Monoclinic SrSnS2 from first principles

SrSnS2 was derived from BaSnS2 (P21/c) by replacing Ba by Sr.

How was it computed?
Structure relaxed by LDA in the program VASP. Also run on that structure: the hybrid HSE06@PBE (GPAW). Relaxed separately: the machine-learned potential SevenNet-0.

Computing times, on virtual CPUs of a shared server
Method | k-points | One run
LDA (VASP) | 5×2×4 | not given
r2SCAN (VASP) | 5×2×4 | not given
HSE06@PBE (GPAW) | 3×1×3 | 2.7 min on 4 CPUs
SevenNet-0 | n/a | under 1 s on 1 CPU
One run is the wall time to compute the 16-atom cell from scratch, at fixed geometry with those k-points, plus any analysis of its bands, orbitals and charges, which differs between methods.

The HSE06@PBE k-mesh misses a band edge, which was reached by a step of 0.34 eV along the LDA bands. The formation energy's elemental references include the S8 molecule.

Where are the atoms?
The crystal is monoclinic (P21/c). Its primitive cell in extended XYZ format, in Å:
16
Lattice="-0.6432 5.7932 0 0 0 11.537 5.8665 0.1196 0" pbc="T T T"
S 0.557 2.62 1.74
S 1.733 3.233 7.509
S 4.666 3.293 9.797
S 3.49 2.679 4.028
S 0.77 5.307 4.346
S 3.704 5.367 1.422
S 4.453 0.606 7.191
S 1.52 0.546 10.115
Sn 3.812 2.791 1.444
Sn 1.411 3.122 10.093
Sn 4.344 3.182 7.213
Sn 0.879 2.731 4.324
Sr 0.769 5.56 1.421
Sr 1.522 0.293 7.189
Sr 4.455 0.353 10.116
Sr 3.702 5.62 4.348

What does the calculation predict?
Method | Band gap (eV) | Formation energy (eV/atom) | Volume per atom (Å³) | Bulk modulus (GPa)
LDA | 1.03 | −1.438 | 24.56 | n/a
HSE06@PBE | 1.68 | n/a | n/a | n/a
SevenNet-0 | n/a | −1.285 | 27.57 | 29

In LDA the gap is indirect; the valence edge is mainly S p and Sn s; the conduction edge is mainly Sn p.

What is known of its stability?
At 0 K, SevenNet-0 finds no imaginary vibration in a supercell of 64 atoms.